Computed properties of TiMnFe2Ir2Al2 (P-4m2)

TiMnFe2Ir2Al2 was modelled from TiMnFe2Ir2Al2 (P-4m2) by rearranging the Al and Ti atoms into a pattern of space group P-4m2.

How was it computed?
Structure relaxed by PBEsol in the program VASP. Relaxed separately: the machine-learned potential SevenNet-l3i5.

Computing times, on virtual CPUs of a shared Intel Xeon server
Method | k-points | One run
PBEsol (VASP) | 10×10×7 | not given
rSCAN (GPAW) | 10×10×7 | 12 min on 8 CPUs
mBEEF (VASP) | 10×10×7 | not given
SevenNet-l3i5 | n/a | under 1 s on 1 CPU
PBEsol+DMFT (w2dynamics) | 10×10×8 | not given
One run is the wall time to compute the 8-atom cell from scratch, at fixed geometry with those k-points, plus any analysis of its bands, orbitals and charges, which differs between methods. DMFT's k-points and times are for primitive cells, which can have fewer atoms, and one run covers its bands and all the iterations of its loop.

The formation energy's elemental references include antiferromagnetic fcc Mn. The anisotropy is the energy with the spins across an axis, as a mean over such directions, less that with them along it. Here that axis is the crystal's main axis of symmetry. It is the spin-orbit part alone, with no dipolar or shape energy, for a perfectly ordered crystal at 0 K, from the magnetic force theorem on a finer k-mesh than the one listed (in the first method, 16×16×11). In tests on 17 metals, PBEsol gave the measured sign for 16, but came within a factor of two for only 10. The spins were started parallel, and another order may lie lower.

Where are the atoms?
data_TiMnFe2Ir2Al2
_symmetry_space_group_name_H-M 'P-4m2'
_symmetry_Int_Tables_number 115
_cell_length_a 4.15
_cell_length_b 4.15
_cell_length_c 5.884
_cell_angle_alpha 90
_cell_angle_beta 90
_cell_angle_gamma 90
loop_
_atom_site_label
_atom_site_fract_x
_atom_site_fract_y
_atom_site_fract_z
Ti1 0.5 0.5 0
Al1 0 0 0.5
Al2 0 0 0
Mn1 0.5 0.5 0.5
Fe1 0.5 0 0.2561
Ir1 0 0.5 0.2533

What does the calculation predict?
Formation energy (eV/atom): PBEsol gives −0.559, SevenNet-l3i5 gives −0.567
Spin moment per atom (μB): PBEsol gives 0.39
Volume per atom (Å³): PBEsol gives 12.67, SevenNet-l3i5 gives 13.02
Magnetocrystalline anisotropy (positive for an easy axis), in meV/atom: PBEsol gives 0.083

It has no band gap in PBEsol, and the states at the Fermi level are mainly Fe d and Mn d. rSCAN in the program GPAW disagrees on the spin moment per atom, giving 0.90 μB. mBEEF in the program VASP disagrees on the spin moment per atom, giving 0.89 μB. Dynamical mean-field theory (PBEsol+DMFT in w2dynamics; U = 6.6 eV and J = 0.82 eV on Fe d; U = 6 eV and J = 0.76 eV on Mn d; U = 3.7 eV and J = 0.57 eV on Ti d) describes the paramagnet at 600 K. Such results depend on U and J. The paramagnet is a metal whose carriers scatter off the localised d electrons of Mn, so no mass enhancement is given. It has unscreened d moments of up to 3.2 μB.

What is known of its stability?
At 0 K, SevenNet-l3i5 finds no imaginary vibration in a supercell of 64 atoms.